Relaxed structures: Zr2CSn

The amount of Sc in Zr2CSn was varied, by putting it in place of one Zr atom in cells of 32 and 8 atoms. In each cell the atoms and the lattice relaxed.

Sc substituting for Zr in Zr2CSn (P63/mmc), 6.25% Sc, relaxed in r2SCAN (VASP):
{"group": "P3m1", "cell": {"a": 6.762, "c": 14.629}, "sites": [["C", "1b", "1/3", "2/3", 0.0007], ["C", "1b", "1/3", "2/3", 0.5], ["C", "3d", 0.3335, 0.1668, 0.4999], ["C", "3d", 0.3353, 0.1676, 0.9999], ["Sc", "1a", 0, 0, 0.0851], ["Sn", "1a", 0, 0, 0.7499], ["Sn", "1c", "2/3", "1/3", 0.2494], ["Sn", "3d", 0.0002, 0.5001, 0.7502], ["Sn", "3d", 0.1662, 0.3324, 0.2502], ["Zr", "1a", 0, 0, 0.4152], ["Zr", "1c", "2/3", "1/3", 0.5852], ["Zr", "1c", "2/3", "1/3", 0.9138], ["Zr", "3d", 0, 0.5, 0.4152], ["Zr", "3d", 0.1661, 0.3321, 0.9155], ["Zr", "3d", 0.1667, 0.3334, 0.585], ["Zr", "3d", 0.5005, 0.0009, 0.0845]]}

Sc substituting for Zr in Zr2CSn (P63/mmc), 6.25% Sc, relaxed in PBE (VASP):
{"group": "P3m1", "cell": {"a": 6.759, "c": 14.709}, "sites": [["C", "1b", "1/3", "2/3", 0.0006], ["C", "1b", "1/3", "2/3", 0.5001], ["C", "3d", 0.3335, 0.1667, 0.5], ["C", "3d", 0.3351, 0.1675, 0.9999], ["Sc", "1a", 0, 0, 0.0844], ["Sn", "1a", 0, 0, 0.75], ["Sn", "1c", "2/3", "1/3", 0.2494], ["Sn", "3d", 0.0002, 0.5001, 0.7502], ["Sn", "3d", 0.1663, 0.3326, 0.2501], ["Zr", "1a", 0, 0, 0.4157], ["Zr", "1c", "2/3", "1/3", 0.5848], ["Zr", "1c", "2/3", "1/3", 0.9143], ["Zr", "3d", 0, 0.5, 0.4156], ["Zr", "3d", 0.1661, 0.3323, 0.9159], ["Zr", "3d", 0.1667, 0.3334, 0.5846], ["Zr", "3d", 0.5005, 0.001, 0.084]]}

Sc substituting for Zr in Zr2CSn (P63/mmc), 25% Sc, relaxed in r2SCAN (VASP):
8
Lattice="3.3779 0 0 -1.6889 2.9253 0 0 0 14.6892" pbc="T T T"
Sc 0 1.95 1.218
Sn 1.689 0.975 3.674
Zr 0 1.95 6.115
C 0 0 7.351
Zr 1.689 0.975 8.596
Sn 0 1.95 11.03
Zr 1.689 0.975 13.451
C 0 0 14.667

Sc substituting for Zr in Zr2CSn (P63/mmc), 25% Sc, relaxed in PBE (VASP):
8
Lattice="3.3771 0 0 -1.6885 2.9247 0 0 0 14.7737" pbc="T T T"
Sc 0 1.95 1.214
Sn 1.689 0.975 3.694
Zr 0 1.95 6.159
C 0 0 7.395
Zr 1.689 0.975 8.638
Sn 0 1.95 11.093
Zr 1.689 0.975 13.535
C 0 0 14.752
